Relaxed structures: In2GaAlO6

In In2GaAlO6, one Ga atom in 4 was replaced by Zn, Ge or Cd. All runs used one cell of 40 atoms, in which the atoms and the lattice relaxed.

Zn substituting for Ga in In2GaAlO6 (P-6m2), 1 in 4, spin-polarized, relaxed in PBEsol (VASP):
{"group": "P-6m2", "cell": {"a": 6.6, "c": 11.991}, "sites": [["Al", "1c", "1/3", "2/3", 0], ["Al", "3j", 0.3318, 0.1659, 0], ["Ga", "3k", 0.0014, 0.5007, 0.5], ["In", "2i", "2/3", "1/3", 0.2463], ["In", "6n", 0.1672, 0.3344, 0.2465], ["O", "1e", "2/3", "1/3", 0], ["O", "1f", "2/3", "1/3", 0.5], ["O", "2g", 0, 0, 0.3319], ["O", "2h", "1/3", "2/3", 0.1559], ["O", "3j", 0.1667, 0.3334, 0], ["O", "3k", 0.1713, 0.3426, 0.5], ["O", "6n", 0.3336, 0.1668, 0.1556], ["O", "6n", 0.5007, 0.0014, 0.3336], ["Zn", "1b", 0, 0, 0.5]]}

Ge substituting for Ga in In2GaAlO6 (P-6m2), 1 in 4, relaxed in PBEsol (VASP):
{"group": "P-6m2", "cell": {"a": 6.616, "c": 11.973}, "sites": [["Al", "1c", "1/3", "2/3", 0], ["Al", "3j", 0.3334, 0.1667, 0], ["Ga", "3k", 0.5013, 0.0025, 0.5], ["Ge", "1b", 0, 0, 0.5], ["In", "2i", "2/3", "1/3", 0.247], ["In", "6n", 0.1672, 0.3345, 0.2445], ["O", "1e", "2/3", "1/3", 0], ["O", "1f", "2/3", "1/3", 0.5], ["O", "2g", 0, 0, 0.339], ["O", "2h", "1/3", "2/3", 0.1559], ["O", "3j", 0.1664, 0.3328, 0], ["O", "3k", 0.1609, 0.3219, 0.5], ["O", "6n", 0.0028, 0.5014, 0.3363], ["O", "6n", 0.333, 0.1665, 0.1572]]}

Cd substituting for Ga in In2GaAlO6 (P-6m2), 1 in 4, spin-polarized, relaxed in PBEsol (VASP):
{"group": "P-6m2", "cell": {"a": 6.652, "c": 12.034}, "sites": [["Al", "1c", "1/3", "2/3", 0], ["Al", "3j", 0.3323, 0.1662, 0], ["Cd", "1b", 0, 0, 0.5], ["Ga", "3k", 0.5001, 0.0001, 0.5], ["In", "2i", "2/3", "1/3", 0.245], ["In", "6n", 0.1684, 0.3367, 0.2433], ["O", "1e", "2/3", "1/3", 0], ["O", "1f", "2/3", "1/3", 0.5], ["O", "2g", 0, 0, 0.3225], ["O", "2h", "1/3", "2/3", 0.1549], ["O", "3j", 0.167, 0.334, 0], ["O", "3k", 0.1816, 0.3631, 0.5], ["O", "6n", 0.3345, 0.1673, 0.1547], ["O", "6n", 0.5014, 0.0028, 0.3318]]}
